Relaxed structures: Hf2WAl3

In Hf2WAl3, a fraction x of the Al atoms was replaced by Ga. Every composition used one cell of 6 atoms with 3 of these sites, and the atoms and the lattice relaxed.

Hf2WAl3 (R-3m), relaxed in PBEsol (our DFT code):
{"group": "R-3m", "cell": {"a": 5.238, "c": 13.037}, "sites": [["Al", "9d", 0, 0.5, 0.5], ["Hf", "6c", 0, 0, 0.3705], ["W", "3a", 0, 0, 0]]}

Hf2WAl3 (R-3m), relaxed in N12 (VASP):
{"group": "R-3m", "cell": {"a": 5.226, "c": 13.127}, "sites": [["Al", "9d", 0, 0.5, 0.5], ["Hf", "6c", 0, 0, 0.3712], ["W", "3a", 0, 0, 0]]}

Hf2WAl3 (R-3m), relaxed in r2SCAN+SOC (our DFT code):
{"group": "R-3m", "cell": {"a": 5.256, "c": 13.088}, "sites": [["Al", "9d", 0, 0.5, 0.5], ["Hf", "6c", 0, 0, 0.371], ["W", "3a", 0, 0, 0]]}

Hf2WAl3 (R-3m), relaxed in HSE06 (our DFT code):
{"group": "R-3m", "cell": {"a": 5.269, "c": 13.084}, "sites": [["Al", "9d", 0, 0.5, 0.5], ["Hf", "6c", 0, 0, 0.371], ["W", "3a", 0, 0, 0]]}

Hf2WAl3 (R-3m), relaxed in HISS (our DFT code):
{"group": "R-3m", "cell": {"a": 5.255, "c": 13.062}, "sites": [["Al", "9d", 0, 0.5, 0.5], ["Hf", "6c", 0, 0, 0.3712], ["W", "3a", 0, 0, 0]]}

Hf2WAl2Ga (C2/m), relaxed in PBEsol (our DFT code):
{"group": "C2/m", "cell": {"a": 9.005, "b": 5.231, "c": 5.271, "beta": 124.66}, "sites": [["Al", "4f", 0.25, 0.25, 0.5], ["Ga", "2c", 0, 0, 0.5], ["Hf", "4i", 0.1294, 0.5, 0.8891], ["W", "2a", 0, 0, 0]]}

Hf2WAl2Ga (C2/m), relaxed in N12 (VASP):
{"group": "C2/m", "cell": {"a": 9.011, "b": 5.216, "c": 5.289, "beta": 124.58}, "sites": [["Al", "4f", 0.25, 0.25, 0.5], ["Ga", "2c", 0, 0, 0.5], ["Hf", "4i", 0.1292, 0.5, 0.8874], ["W", "2a", 0, 0, 0]]}

Hf2WAl2Ga (C2/m), relaxed in r2SCAN+SOC (our DFT code):
{"group": "C2/m", "cell": {"a": 9.039, "b": 5.251, "c": 5.294, "beta": 124.67}, "sites": [["Al", "4f", 0.25, 0.25, 0.5], ["Ga", "2c", 0, 0, 0.5], ["Hf", "4i", 0.1289, 0.5, 0.8877], ["W", "2a", 0, 0, 0]]}

Hf2WAl2Ga (C2/m), relaxed in HSE06 (our DFT code):
{"group": "C2/m", "cell": {"a": 9.076, "b": 5.265, "c": 5.302, "beta": 124.81}, "sites": [["Al", "4f", 0.25, 0.25, 0.5], ["Ga", "2c", 0, 0, 0.5], ["Hf", "4i", 0.129, 0.5, 0.8874], ["W", "2a", 0, 0, 0]]}

Hf2WAl2Ga (C2/m), relaxed in HISS (our DFT code):
{"group": "C2/m", "cell": {"a": 9.046, "b": 5.25, "c": 5.287, "beta": 124.76}, "sites": [["Al", "4f", 0.25, 0.25, 0.5], ["Ga", "2c", 0, 0, 0.5], ["Hf", "4i", 0.1289, 0.5, 0.887], ["W", "2a", 0, 0, 0]]}

Hf2WAlGa2 (C2/m), relaxed in PBEsol (our DFT code):
{"group": "C2/m", "cell": {"a": 9.002, "b": 5.21, "c": 5.262, "beta": 124.86}, "sites": [["Al", "2c", 0, 0, 0.5], ["Ga", "4f", 0.25, 0.25, 0.5], ["Hf", "4i", 0.1305, 0.5, 0.8899], ["W", "2a", 0, 0, 0]]}

Hf2WAlGa2 (C2/m), relaxed in HSE06 (our DFT code):
{"group": "C2/m", "cell": {"a": 9.074, "b": 5.248, "c": 5.291, "beta": 124.86}, "sites": [["Al", "2c", 0, 0, 0.5], ["Ga", "4f", 0.25, 0.25, 0.5], ["Hf", "4i", 0.1298, 0.5, 0.8882], ["W", "2a", 0, 0, 0]]}

Hf2WGa3 (R-3m), relaxed in PBEsol (our DFT code):
{"group": "R-3m", "cell": {"a": 5.204, "c": 12.873}, "sites": [["Ga", "9d", 0, 0.5, 0.5], ["Hf", "6c", 0, 0, 0.3696], ["W", "3a", 0, 0, 0]]}

Hf2WGa3 (R-3m), relaxed in N12 (VASP):
{"group": "R-3m", "cell": {"a": 5.213, "c": 12.847}, "sites": [["Ga", "9d", 0, 0.5, 0.5], ["Hf", "6c", 0, 0, 0.3704], ["W", "3a", 0, 0, 0]]}

Hf2WGa3 (R-3m), relaxed in r2SCAN+SOC (our DFT code):
{"group": "R-3m", "cell": {"a": 5.225, "c": 12.941}, "sites": [["Ga", "9d", 0, 0.5, 0.5], ["Hf", "6c", 0, 0, 0.3701], ["W", "3a", 0, 0, 0]]}

Hf2WGa3 (R-3m), relaxed in HSE06 (our DFT code):
{"group": "R-3m", "cell": {"a": 5.24, "c": 12.984}, "sites": [["Ga", "9d", 0, 0.5, 0.5], ["Hf", "6c", 0, 0, 0.3697], ["W", "3a", 0, 0, 0]]}

Hf2WGa3 (R-3m), relaxed in HISS (our DFT code):
{"group": "R-3m", "cell": {"a": 5.219, "c": 12.942}, "sites": [["Ga", "9d", 0, 0.5, 0.5], ["Hf", "6c", 0, 0, 0.3699], ["W", "3a", 0, 0, 0]]}
